Relaxed structures: ZrFeH2

In ZrFeH2, every Fe atom was replaced by Co or Ni. Each began in the structure of ZrFeH2, and the atoms and the lattice relaxed within its symmetry.

ZrFeH2 (Cmmm), spin-polarized, unstable to distortion according to a learned potential, relaxed in PBE (SIESTA) (doubtful):
{"group": "Cmmm", "cell": {"a": 6.46, "b": 7.414, "c": 3.102}, "sites": [["Fe", "4g", 0.2184, 0.5, 0], ["H", "2a", 0, 0, 0], ["H", "2c", 0, 0.5, 0.5], ["H", "4e", 0.25, 0.25, 0], ["Zr", "4j", 0, 0.2284, 0.5]]}

ZrCoH2 (Cmmm), unstable to distortion according to a learned potential, relaxed in PBE (SIESTA):
{"group": "Cmmm", "cell": {"a": 6.453, "b": 7.503, "c": 2.909}, "sites": [["Co", "4g", 0.2017, 0.5, 0], ["H", "2a", 0, 0, 0], ["H", "2c", 0, 0.5, 0.5], ["H", "4e", 0.25, 0.25, 0], ["Zr", "4j", 0, 0.2188, 0.5]]}

ZrNiH2 (Cmmm), unstable to distortion according to a learned potential, relaxed in PBE (SIESTA):
{"group": "Cmmm", "cell": {"a": 6.388, "b": 7.613, "c": 2.955}, "sites": [["H", "2a", 0, 0, 0], ["H", "2c", 0, 0.5, 0.5], ["H", "4e", 0.25, 0.25, 0], ["Ni", "4g", 0.2016, 0.5, 0], ["Zr", "4j", 0, 0.2222, 0.5]]}
